Relaxed structures: Hf2Zr3TiN6

In Hf2Zr3TiN6, one Hf atom in 6 was replaced by Sc, V or Ta. All runs used one cell of 36 atoms, in which the atoms and the lattice relaxed.

Hf2Zr3TiN6 (C2/m), relaxed in r2SCAN:
{"group": "C2/m", "cell": {"a": 5.517, "b": 9.566, "c": 5.553, "beta": 109.33}, "sites": [["Hf", "4g", 0, 0.1661, 0], ["N", "4i", 0.2479, 0, 0.2383], ["N", "8j", 0.245, 0.3341, 0.238], ["Ti", "2b", 0, 0.5, 0], ["Zr", "2c", 0, 0, 0.5], ["Zr", "4h", 0, 0.3359, 0.5]]}

Hf2Zr3TiN6 (C2/m), relaxed in PBEsol:
{"group": "C2/m", "cell": {"a": 5.48, "b": 9.504, "c": 5.514, "beta": 109.37}, "sites": [["Hf", "4g", 0, 0.1663, 0], ["N", "4i", 0.25, 0.5, 0.7603], ["N", "8j", 0.2445, 0.3349, 0.2389], ["Ti", "2b", 0, 0.5, 0], ["Zr", "2c", 0, 0, 0.5], ["Zr", "4h", 0, 0.3351, 0.5]]}

Hf2Zr3TiN6 (C2/m), relaxed in HSE06:
{"group": "C2/m", "cell": {"a": 5.496, "b": 9.528, "c": 5.531, "beta": 109.33}, "sites": [["Hf", "4g", 0, 0.1658, 0], ["N", "4i", 0.2488, 0, 0.2395], ["N", "8j", 0.2446, 0.3346, 0.2386], ["Ti", "2b", 0, 0.5, 0], ["Zr", "2c", 0, 0, 0.5], ["Zr", "4h", 0, 0.3361, 0.5]]}

Sc substituting for Hf in Hf2Zr3TiN6 (C2/m), 1 in 6, relaxed in r2SCAN:
36
Lattice="0.9233 -4.7837 5.2306 0.9233 4.7837 5.2306 -7.3495 0 5.2343" pbc="T T T"
Zr -0.917 -0.008 2.616
N 0.011 -1.585 3.987
N -2.765 0.005 3.98
N 0.004 1.588 3.98
Hf -1.85 -1.6 5.233
Ti -4.592 -0.018 5.233
Hf -1.834 1.59 5.24
N -0.914 -3.196 6.483
N -3.673 -1.576 6.494
N -6.419 0.005 6.486
N -0.91 -0.001 6.483
N -3.679 1.588 6.478
N -0.922 3.198 6.475
Zr -2.761 -3.214 7.839
Zr -5.514 -1.593 7.825
Zr 0.006 -1.564 7.847
Zr 0.006 1.574 7.847
Zr -2.746 0.016 7.869
Zr -5.5 1.57 7.858
Zr -2.746 3.191 7.871
N -4.581 -3.195 9.219
N -1.827 -1.594 9.213
N -4.601 -0.011 9.199
N 0.922 -0.001 9.21
N -1.821 1.584 9.225
N -4.588 3.208 9.203
Hf -6.427 -3.194 10.457
Hf -3.669 -1.571 10.464
Ti -6.413 0.016 10.472
Ti -0.925 0.016 10.456
Sc -3.669 1.593 10.464
Hf -6.41 3.184 10.464
N -5.51 -1.594 11.714
N -2.736 -0.011 11.728
N -5.516 1.584 11.702
Zr -4.591 0.016 13.058

Sc substituting for Hf in Hf2Zr3TiN6 (C2/m), 1 in 6, relaxed in PBEsol:
36
Lattice="0.9163 -4.7524 5.1926 0.9163 4.7524 5.1926 -7.2997 0 5.1974" pbc="T T T"
Zr -0.911 -0.005 2.597
N -2.755 0.004 3.946
N 0.009 1.568 3.949
N 0.013 -1.57 3.951
Hf -1.836 -1.589 5.196
Ti -4.561 -0.018 5.196
Hf -1.823 1.581 5.2
N -0.915 -3.184 6.437
N -3.656 -1.563 6.446
N -6.367 0.004 6.446
N -0.895 0 6.443
N -3.658 1.571 6.437
N -0.919 3.183 6.436
Zr -2.741 -3.185 7.783
Zr -5.476 -1.584 7.772
Zr 0.005 -1.564 7.79
Zr -2.73 0.013 7.811
Zr -5.465 1.568 7.801
Zr 0.005 1.568 7.79
Zr -2.73 3.168 7.812
N -4.548 -3.182 9.147
N -1.811 -1.573 9.145
N -4.578 -0.005 9.132
N 0.905 0 9.137
N -4.55 3.189 9.138
N -1.809 1.567 9.154
Hf -6.383 -3.172 10.384
Hf -3.645 -1.564 10.388
Ti -6.37 0.013 10.394
Ti -0.92 0.013 10.383
Sc -3.645 1.583 10.388
Hf -6.37 3.164 10.388
N -5.479 -1.573 11.632
N -2.712 -0.005 11.644
N -5.48 1.567 11.622
Zr -4.559 0.013 12.966

Sc substituting for Hf in Hf2Zr3TiN6 (C2/m), 1 in 6, relaxed in HSE06:
36
Lattice="0.9178 -4.7635 5.2101 0.9178 4.7635 5.2101 -7.3212 0 5.2165" pbc="T T T"
Zr -0.914 -0.007 2.606
N 0.015 -1.572 3.97
N -2.756 0.005 3.959
N 0.004 1.578 3.96
Hf 0.917 -3.184 5.202
Hf -1.846 -1.59 5.212
Ti -4.575 -0.013 5.214
Hf -1.828 1.579 5.22
N -0.915 -3.186 6.462
N -3.666 -1.568 6.471
N -6.393 0.005 6.47
N -0.905 -0.001 6.465
N -3.669 1.577 6.456
N -0.925 3.191 6.452
Zr -2.751 -3.204 7.811
Zr -5.495 -1.588 7.797
Zr 0.004 -1.558 7.816
Zr -2.736 0.017 7.839
Zr -5.481 1.559 7.828
Zr 0.004 1.569 7.816
Zr -2.737 3.176 7.842
N -4.563 -3.187 9.183
N -1.819 -1.583 9.174
N -4.585 -0.005 9.163
N 0.912 -0.001 9.168
N -1.819 1.569 9.193
N -4.566 3.195 9.168
Hf -3.657 -1.561 10.424
Ti -6.391 0.017 10.434
Ti -0.923 0.017 10.415
Sc -3.657 1.585 10.424
Hf -6.386 3.173 10.427
N -5.495 -1.583 11.675
N -2.729 -0.005 11.686
N -5.495 1.569 11.656
Zr -4.578 0.017 13.01

V substituting for Hf in Hf2Zr3TiN6 (C2/m), 1 in 6, spin-polarized, relaxed in r2SCAN:
36
Lattice="0.9232 -4.7737 5.2108 0.9232 4.7737 5.2108 -7.3367 0 5.2124" pbc="T T T"
Zr -0.915 -0.018 2.606
N 0.017 -1.576 3.972
N -2.768 0.01 3.961
N 0.005 1.585 3.959
Hf -1.865 -1.608 5.208
Ti -4.583 -0.024 5.212
Hf -1.829 1.588 5.227
N -0.912 -3.189 6.463
N -3.677 -1.579 6.462
N -6.399 0.01 6.463
N -0.913 -0.006 6.454
N -3.678 1.586 6.455
N -0.924 3.197 6.45
Zr -2.765 -3.21 7.792
Zr -5.505 -1.61 7.773
Zr 0.008 -1.549 7.816
Zr -5.478 1.564 7.843
Zr 0.008 1.569 7.816
Zr -2.735 0.032 7.856
Zr -2.738 3.164 7.862
N -4.566 -3.187 9.18
N -1.827 -1.595 9.172
N -4.592 -0.002 9.169
N 0.929 -0.006 9.179
N -1.836 1.573 9.206
N -4.567 3.195 9.173
Hf -6.414 -3.186 10.408
Hf -3.66 -1.548 10.423
Ti -6.389 0.028 10.448
Ti -0.931 0.028 10.397
V -3.66 1.59 10.423
Hf -6.378 3.166 10.427
N -5.485 1.573 11.639
N -5.493 -1.595 11.673
N -2.728 -0.002 11.676
Zr -4.586 0.032 12.989

V substituting for Hf in Hf2Zr3TiN6 (C2/m), 1 in 6, spin-polarized, relaxed in PBEsol:
36
Lattice="0.9131 -4.7353 5.1681 0.9131 4.7353 5.1681 -7.2807 0 5.174" pbc="T T T"
Zr -0.909 -0.01 2.585
N 0.019 -1.556 3.936
N -2.76 0.008 3.928
N 0.014 1.561 3.931
Hf -1.853 -1.597 5.166
Ti -4.549 -0.039 5.172
Hf -1.818 1.577 5.178
N -0.919 -3.174 6.407
N -3.664 -1.573 6.394
N -6.338 0.008 6.416
N -0.895 -0.006 6.406
N -3.657 1.562 6.408
N -0.925 3.18 6.402
Zr -2.749 -3.172 7.722
Zr -5.455 -1.589 7.72
Zr 0.004 -1.554 7.753
Zr -2.73 0.022 7.789
Zr -5.437 1.564 7.79
Zr 0.004 1.562 7.753
Zr -2.731 3.146 7.792
N -4.529 -3.173 9.104
N -1.814 -1.568 9.1
N -4.566 0.012 9.112
N 0.903 -0.006 9.1
N -1.835 1.556 9.121
N -4.522 3.162 9.118
Hf -6.367 -3.158 10.334
Hf -3.636 -1.539 10.34
Ti -0.942 0.033 10.323
V -3.636 1.568 10.34
Hf -6.333 3.138 10.346
Ti -6.331 0.033 10.358
N -5.459 -1.568 11.58
N -2.707 0.012 11.568
N -5.438 1.556 11.559
Zr -4.543 0.022 12.891

V substituting for Hf in Hf2Zr3TiN6 (C2/m), 1 in 6, spin-polarized, relaxed in HSE06:
36
Lattice="0.9266 -4.7619 5.1903 0.9266 4.7619 5.1903 -7.3197 0 5.1841" pbc="T T T"
Zr -0.911 -0.024 2.594
N 0.023 -1.576 3.944
N -2.752 0.016 3.929
N 0.009 1.586 3.925
Hf 0.924 -3.186 5.178
Hf -1.858 -1.595 5.179
Ti -4.571 -0.022 5.186
Hf -1.819 1.576 5.201
N -6.39 0.016 6.443
N -0.917 -0.007 6.441
N -3.669 1.587 6.439
N -0.918 3.186 6.435
N -0.904 -3.176 6.453
N -3.656 -1.574 6.457
Zr -5.497 -1.601 7.728
Zr -2.748 -3.219 7.759
Zr 0.015 -1.531 7.784
Zr -2.715 0.037 7.823
Zr -5.467 1.543 7.804
Zr 0.015 1.554 7.784
Zr -2.718 3.161 7.834
N -4.546 -3.175 9.124
N -1.819 -1.597 9.119
N -4.566 -0.008 9.105
N 0.948 -0.007 9.127
N -4.559 3.188 9.105
N -1.819 1.57 9.155
Ti -0.911 0.033 10.347
Hf -3.644 -1.537 10.376
Ti -6.378 0.033 10.406
V -3.644 1.58 10.376
Hf -6.358 3.167 10.384
N -5.469 -1.597 11.634
N -2.723 -0.008 11.648
N -5.47 1.57 11.598
Zr -4.574 0.037 12.93

Ta substituting for Hf in Hf2Zr3TiN6 (C2/m), 1 in 6, relaxed in r2SCAN:
36
Lattice="0.9207 -4.7744 5.2239 0.9207 4.7744 5.2239 -7.3426 0 5.2301" pbc="T T T"
Zr -0.917 -0.007 2.613
N 0.013 -1.576 3.984
N -2.77 0.007 3.979
N 0.01 1.584 3.977
Hf 0.919 -3.186 5.22
Hf -1.847 -1.597 5.222
Ti -4.588 -0.023 5.228
Hf -1.832 1.589 5.23
N -0.923 -3.191 6.473
N -3.681 -1.586 6.46
N -6.407 0.007 6.477
N -0.907 -0.005 6.465
N -3.682 1.58 6.469
N -0.926 3.198 6.466
Zr -2.764 -3.206 7.817
Zr -5.5 -1.576 7.828
Zr 0.004 -1.562 7.837
Zr 0.004 1.564 7.837
Zr -2.754 0.011 7.854
Zr -5.492 1.569 7.863
Zr -2.756 3.198 7.852
N -4.574 -3.195 9.211
N -1.831 -1.588 9.204
N -4.604 -0.003 9.215
N 0.915 -0.005 9.209
N -1.835 1.584 9.208
N -4.574 3.189 9.22
Ti -0.933 0.025 10.438
Hf -3.668 -1.576 10.452
Ti -6.402 0.025 10.466
Ta -3.668 1.57 10.452
Hf -6.409 3.178 10.458
N -5.505 -1.588 11.7
N -2.731 -0.003 11.689
N -5.5 1.584 11.696
Zr -4.581 0.011 13.05

Ta substituting for Hf in Hf2Zr3TiN6 (C2/m), 1 in 6, relaxed in PBEsol:
36
Lattice="0.9133 -4.7427 5.1876 0.9133 4.7427 5.1876 -7.2959 0 5.1958" pbc="T T T"
Zr -0.912 -0.003 2.595
N -2.76 0.004 3.947
N 0.013 1.565 3.949
N 0.015 -1.56 3.952
Hf 0.912 -3.164 5.187
Hf -1.835 -1.586 5.186
Ti -4.559 -0.015 5.193
Hf -1.822 1.579 5.191
N -0.923 -3.178 6.429
N -3.665 -1.574 6.418
N -6.359 0.004 6.439
N -0.894 -0.004 6.429
N -3.662 1.563 6.43
N -0.925 3.183 6.426
Zr -2.743 -3.178 7.77
Zr -5.465 -1.567 7.781
Zr 0.002 -1.562 7.783
Zr -2.74 0.004 7.792
Zr -5.462 1.565 7.804
Zr 0.002 1.563 7.783
Zr -2.741 3.175 7.793
N -4.543 -3.18 9.144
N -1.816 -1.567 9.138
N 0.897 -0.004 9.137
N -1.828 1.563 9.14
N -4.578 0.007 9.15
N -4.54 3.169 9.156
Hf -3.646 -1.568 10.381
Ti -6.368 0.017 10.391
Ti -0.924 0.017 10.371
Ta -3.646 1.57 10.381
Hf -6.371 3.156 10.388
N -5.476 -1.567 11.624
N -2.715 0.007 11.611
N -5.465 1.563 11.621
Zr -4.552 0.004 12.969

Ta substituting for Hf in Hf2Zr3TiN6 (C2/m), 1 in 6, relaxed in HSE06:
36
Lattice="0.9178 -4.7554 5.2013 0.9178 4.7554 5.2013 -7.3136 0 5.2064" pbc="T T T"
Zr -0.913 -0.007 2.602
N 0.017 -1.565 3.963
N -2.764 0.009 3.956
N 0.013 1.573 3.956
Hf 0.915 -3.175 5.198
Hf -1.84 -1.59 5.197
Ti -4.57 -0.031 5.205
Hf -1.823 1.58 5.207
N -0.921 -3.183 6.449
N -3.668 -1.572 6.438
N -0.899 -0.006 6.442
N -3.672 1.568 6.443
N -0.925 3.191 6.441
N -6.375 0.009 6.454
Zr -2.753 -3.193 7.778
Zr -5.48 -1.574 7.79
Zr 0.005 -1.556 7.803
Zr -2.742 0.013 7.821
Zr -5.469 1.563 7.832
Zr 0.005 1.556 7.803
Zr -2.742 3.181 7.821
N -4.549 -3.187 9.168
N -1.82 -1.578 9.16
N -4.59 -0.007 9.164
N 0.909 -0.006 9.164
N -1.822 1.574 9.162
N -4.554 3.183 9.173
Hf -3.652 -1.565 10.406
Ti -6.368 0.036 10.425
Ti -0.936 0.036 10.387
Ta -3.652 1.561 10.406
Hf -6.382 3.165 10.413
N -2.714 -0.007 11.648
N -5.482 1.574 11.65
N -5.484 -1.578 11.652
Zr -4.562 0.013 12.991
